Relaxed structures: Hf4TaSSe9

One point defect at a time was put into Hf4TaSSe9: Se vacancy (site 2 of 9); Hf vacancy (site 2 of 4); Ta-on-Hf antisite (site 3 of 4). The perfect cell has 30 atoms. Its lattice was held, and the atoms relaxed.

A neutral Se vacancy (site 2 of 9) in Hf4TaSSe9 (P1), 30-atom cell, relaxed in r2SCAN+D3(BJ):
29
Lattice="6.9694 -1.8379 -0.0427 0 -7.3516 0 0.285 3.6759 -14.155" pbc="T T T"
Se 4.932 -1.838 -12.882
Se 1.057 -1.915 -12.504
Se 1.049 1.921 -12.506
Hf 5.839 -3.531 -11.059
Hf 5.835 -0.143 -11.058
Se 3.43 -3.695 -10.155
Se 3.428 0.02 -10.159
Se 6.703 -5.513 -9.622
Se 6.775 -1.837 -9.437
Hf 4.265 -5.51 -8.347
Hf 4.195 -1.847 -8.275
Se 1.885 -5.512 -7.291
Se 1.816 -1.841 -7.298
S 5.111 -0.003 -6.852
S 5.119 -3.679 -6.849
Ta 2.906 -3.651 -5.732
Ta 2.9 -0.03 -5.73
Se 0.496 -3.674 -4.621
Se 0.538 -0.001 -4.607
Se 3.919 -5.517 -4.15
Se 3.905 -1.838 -4.12
Hf 1.566 -5.475 -3.07
Hf 1.531 -1.878 -3.043
Se 6.104 -7.386 -1.743
Se 6.087 -3.634 -1.737
Se 2.562 -7.353 -1.335
Se 2.388 -3.673 -1.242
Hf 0.327 -7.346 -0.262
Hf 0.017 -3.678 -0.071

A neutral Se vacancy (site 2 of 9) in Hf4TaSSe9 (P1), 30-atom cell, relaxed in rVV10:
29
Lattice="7.0041 -1.8612 -0.0689 0.0007 -7.4422 0.0001 0.3386 3.7212 -14.2909" pbc="T T T"
Se 4.984 -1.86 -13.047
Se 1.129 -1.94 -12.615
Se 1.125 1.941 -12.616
Hf 5.9 -3.575 -11.194
Hf 5.898 -0.142 -11.196
Se 3.455 -3.742 -10.281
Se 3.452 0.023 -10.287
Se 6.784 -5.581 -9.733
Se 6.858 -1.857 -9.548
Hf 4.306 -5.578 -8.434
Hf 4.236 -1.868 -8.373
Se 1.886 -5.578 -7.378
Se 1.828 -1.866 -7.377
S 5.181 -3.72 -6.933
S 5.172 -0.005 -6.936
Ta 2.943 -3.712 -5.787
Ta 2.935 -0.012 -5.784
Se 0.49 -3.724 -4.673
Se 0.534 0.001 -4.658
Se 3.991 -5.584 -4.179
Se 3.973 -1.861 -4.164
Hf 1.593 -5.542 -3.098
Hf 1.562 -1.904 -3.084
Se 6.123 -7.48 -1.793
Se 6.105 -3.682 -1.787
Se 2.611 -7.448 -1.339
Se 2.438 -3.716 -1.246
Hf 0.337 -7.441 -0.264
Hf 0.029 -3.724 -0.078

A neutral Hf vacancy (site 2 of 4) in Hf4TaSSe9 (P1), 30-atom cell, relaxed in r2SCAN+D3(BJ) (doubtful: the cell, or its vacuum, may be too small for this result):
29
Lattice="6.9694 -1.8379 -0.0427 0 -7.3516 0 0.285 3.6759 -14.155" pbc="T T T"
Hf 7.246 -5.52 -14.16
Hf 7.229 -1.877 -14.17
Se 4.84 -1.236 -13.071
Se 4.86 1.171 -13.091
Se 1.342 1.811 -12.535
Se 0.747 -1.862 -12.436
Hf 6.171 -0.014 -11.005
Se 3.437 -3.661 -10.088
Se 3.562 -0.013 -10.127
Se 6.79 -5.443 -9.511
Se 6.813 -1.914 -9.478
Hf 4.441 -5.456 -8.582
Hf 4.452 -1.896 -8.56
Se 1.952 -5.514 -7.332
Se 1.996 -1.855 -7.273
S 5.09 -3.68 -6.803
S 5.104 0.03 -6.812
Ta 2.956 0.151 -5.904
Ta 3.015 -3.508 -5.633
Se 0.597 -3.673 -4.654
Se 0.585 -0.01 -4.625
Se 3.782 -5.542 -4.1
Se 3.85 -1.835 -4.071
Hf 1.353 -5.54 -2.911
Hf 1.368 -1.835 -2.851
Se 6.035 -3.706 -1.824
Se 5.99 -7.381 -1.73
Se 2.302 -3.701 -1.271
Se 2.356 -7.356 -1.242

A neutral Hf vacancy (site 2 of 4) in Hf4TaSSe9 (P1), 30-atom cell, relaxed in rVV10 (doubtful: the cell, or its vacuum, may be too small for this result):
29
Lattice="7.0041 -1.8612 -0.0689 0.0007 -7.4422 0.0001 0.3386 3.7212 -14.2909" pbc="T T T"
Hf 7.336 -5.583 -14.313
Hf 7.316 -1.908 -14.324
Se 4.893 -1.279 -13.21
Se 4.913 1.202 -13.235
Se 1.418 1.832 -12.642
Se 0.842 -1.886 -12.533
Hf 6.25 -0.015 -11.133
Se 3.594 -0.016 -10.251
Se 3.484 -3.702 -10.223
Se 6.882 -5.495 -9.636
Se 6.907 -1.947 -9.593
Hf 4.498 -5.524 -8.686
Hf 4.51 -1.917 -8.655
Se 1.961 -5.593 -7.439
Se 2.011 -1.882 -7.36
S 5.153 -3.726 -6.886
S 5.172 0.035 -6.895
Ta 2.992 0.161 -5.988
Ta 3.067 -3.536 -5.677
Se 0.595 -3.719 -4.718
Se 0.578 -0.011 -4.683
Se 3.836 -5.612 -4.138
Se 3.912 -1.854 -4.098
Hf 1.366 -5.61 -2.953
Hf 1.367 -1.858 -2.875
Se 6.039 -3.757 -1.869
Se 6 -7.475 -1.77
Se 2.329 -3.748 -1.281
Se 2.392 -7.448 -1.249

A neutral Ta-on-Hf antisite (site 3 of 4) in Hf4TaSSe9 (P1), 30-atom cell, relaxed in r2SCAN+D3(BJ):
30
Lattice="6.9694 -1.8379 -0.0427 0 -7.3516 0 0.285 3.6759 -14.155" pbc="T T T"
Hf 0.288 0.012 -14.137
Se 4.903 -1.836 -12.971
Se 4.894 1.852 -12.976
Se 1.204 -1.839 -12.465
Se 1.199 1.837 -12.468
Hf 5.811 -3.692 -11.28
Hf 5.767 0.042 -11.258
Se 3.408 -3.722 -10.064
Se 3.404 0.055 -10.074
Se 6.706 -1.819 -9.609
Se 6.637 -5.493 -9.541
Hf 4.323 -1.791 -8.472
Ta 4.223 -5.399 -8.236
Se 1.839 -5.587 -7.347
Se 1.969 -1.866 -7.291
S 5.205 -3.644 -6.892
S 5.107 0.069 -6.897
Ta 3.009 -3.825 -5.879
Ta 2.962 0.032 -5.713
Se 0.605 -3.707 -4.616
Se 0.604 -0.011 -4.614
Se 3.889 -1.843 -4.187
Se 3.875 -5.518 -4.114
Hf 1.537 -1.884 -2.962
Hf 1.463 -5.514 -2.888
Se 6.078 -7.358 -1.739
Se 6.103 -3.678 -1.749
Se 2.392 -7.362 -1.233
Se 2.407 -3.686 -1.236
Hf 0.032 -0.017 -0.014

A neutral Ta-on-Hf antisite (site 3 of 4) in Hf4TaSSe9 (P1), 30-atom cell, relaxed in rVV10:
30
Lattice="7.0041 -1.8612 -0.0689 0.0007 -7.4422 0.0001 0.3386 3.7212 -14.2909" pbc="T T T"
Hf 0.35 0.011 -14.284
Se 4.95 -1.861 -13.124
Se 4.939 1.861 -13.13
Se 1.27 -1.863 -12.575
Se 1.275 1.861 -12.578
Hf 5.858 -3.743 -11.407
Hf 5.846 0.024 -11.392
Se 3.436 -3.773 -10.184
Se 3.437 0.049 -10.188
Se 6.797 -1.86 -9.708
Se 6.734 -5.578 -9.645
Hf 4.368 -1.857 -8.55
Ta 4.302 -5.569 -8.347
Se 1.861 -5.585 -7.444
Se 1.974 -1.866 -7.377
S 5.233 -3.742 -6.97
S 5.219 0.032 -6.97
Ta 3.023 -3.822 -5.859
Ta 3.011 0.094 -5.844
Se 0.595 -3.733 -4.676
Se 0.599 0.006 -4.678
Se 3.953 -1.859 -4.226
Se 3.944 -5.581 -4.143
Hf 1.567 -1.87 -3.006
Hf 1.488 -5.58 -2.926
Se 6.093 -7.446 -1.795
Se 6.119 -3.722 -1.802
Se 2.439 -7.444 -1.242
Se 2.439 -3.721 -1.244
Hf 0.027 -0.014 -0.012
